Relaxed structures: SnHfSSe3

In SnHfSSe3, a fraction x of the Hf atoms was replaced by Si. Every composition used one cell of 12 atoms with 2 of these sites, and the atoms and the lattice relaxed.

SnHfSSe3 (Cm), relaxed in r2SCAN+D3(BJ) (our DFT code):
{"group": "Cm", "cell": {"a": 6.489, "b": 3.748, "c": 12.286, "beta": 90.0}, "sites": [["Hf", "2a", 0.5, 0.5, 0.9968], ["S", "2a", 0.1667, 0.5, 0.6245], ["Se", "2a", 0.1667, 0.5, 0.1239], ["Se", "2a", 0.3333, 0, 0.3777], ["Se", "2a", 0.3334, 0, 0.8701], ["Sn", "2a", 0.5, 0.5, 0.5071]]}

SnHfSSe3 (Cm), relaxed in rVV10 (our DFT code):
{"group": "Cm", "cell": {"a": 6.601, "b": 3.813, "c": 12.188, "beta": 90.0}, "sites": [["Hf", "2a", 0.5, 0.5, 0.9964], ["S", "2a", 0.1667, 0.5, 0.6291], ["Se", "2a", 0.1666, 0.5, 0.1264], ["Se", "2a", 0.3333, 0, 0.3735], ["Se", "2a", 0.3334, 0, 0.867], ["Sn", "2a", 0.5, 0.5, 0.5077]]}

Sn2HfSiS2Se6 (Cm), relaxed in rVV10 (our DFT code):
{"group": "Cm", "cell": {"a": 25.229, "b": 3.713, "c": 6.66, "beta": 103.88}, "sites": [["Hf", "2a", 0.0056, 0.5, 0.4867], ["S", "2a", 0.3152, 0, 0.6562], ["S", "2a", 0.3165, 0.5, 0.1507], ["Se", "2a", 0.0518, 0.5, 0.9058], ["Se", "2a", 0.0708, 0, 0.4265], ["Se", "2a", 0.1872, 0, 0.8751], ["Se", "2a", 0.1883, 0.5, 0.3673], ["Se", "2a", 0.4324, 0.5, 0.5845], ["Se", "2a", 0.4379, 0, 0.09], ["Si", "2a", 0.4846, 0.5, 0.9295], ["Sn", "2a", 0.2537, 0.5, 0.7624], ["Sn", "2a", 0.2561, 0, 0.2653]]}

Sn2HfSiS2Se6 (Cm), relaxed in rev-vdW-DF2 (CP2K):
{"group": "Cm", "cell": {"a": 25.187, "b": 3.697, "c": 6.623, "beta": 103.95}, "sites": [["Hf", "2a", 0.0046, 0.5, 0.4891], ["S", "2a", 0.3162, 0, 0.6555], ["S", "2a", 0.3174, 0.5, 0.1501], ["Se", "2a", 0.0517, 0.5, 0.9061], ["Se", "2a", 0.0691, 0, 0.4256], ["Se", "2a", 0.1874, 0, 0.8731], ["Se", "2a", 0.1884, 0.5, 0.3657], ["Se", "2a", 0.4324, 0.5, 0.5858], ["Se", "2a", 0.4376, 0, 0.0908], ["Si", "2a", 0.4849, 0.5, 0.933], ["Sn", "2a", 0.254, 0.5, 0.761], ["Sn", "2a", 0.2564, 0, 0.2641]]}

SnSiSSe3 (Cm), relaxed in r2SCAN+D3(BJ) (our DFT code):
{"group": "Cm", "cell": {"a": 6.247, "b": 3.608, "c": 12.278, "beta": 90.0}, "sites": [["S", "2a", 0.1669, 0.5, 0.3717], ["Se", "2a", 0.1664, 0.5, 0.8896], ["Se", "2a", 0.3331, 0, 0.1165], ["Se", "2a", 0.3336, 0, 0.6263], ["Si", "2a", 0.4997, 0.5, 0.0032], ["Sn", "2a", 0.0003, 0, 0.4929]]}

SnSiSSe3 (Cm), relaxed in rVV10 (our DFT code):
{"group": "Cm", "cell": {"a": 6.389, "b": 3.69, "c": 12.116, "beta": 90.01}, "sites": [["S", "2a", 0.1667, 0.5, 0.3667], ["Se", "2a", 0.1666, 0.5, 0.8861], ["Se", "2a", 0.3333, 0, 0.121], ["Se", "2a", 0.3335, 0, 0.6304], ["Si", "2a", 0.4999, 0.5, 0.0038], ["Sn", "2a", 0.0001, 0, 0.492]]}

SnSiSSe3 (Cm), relaxed in rev-vdW-DF2 (CP2K):
{"group": "Cm", "cell": {"a": 6.363, "b": 3.675, "c": 12.091, "beta": 90.0}, "sites": [["S", "2a", 0.1664, 0.5, 0.3646], ["Se", "2a", 0.1669, 0.5, 0.8875], ["Se", "2a", 0.3331, 0, 0.6294], ["Se", "2a", 0.3336, 0, 0.1224], ["Si", "2a", 0.0003, 0, 0.0052], ["Sn", "2a", 0.4997, 0.5, 0.491]]}
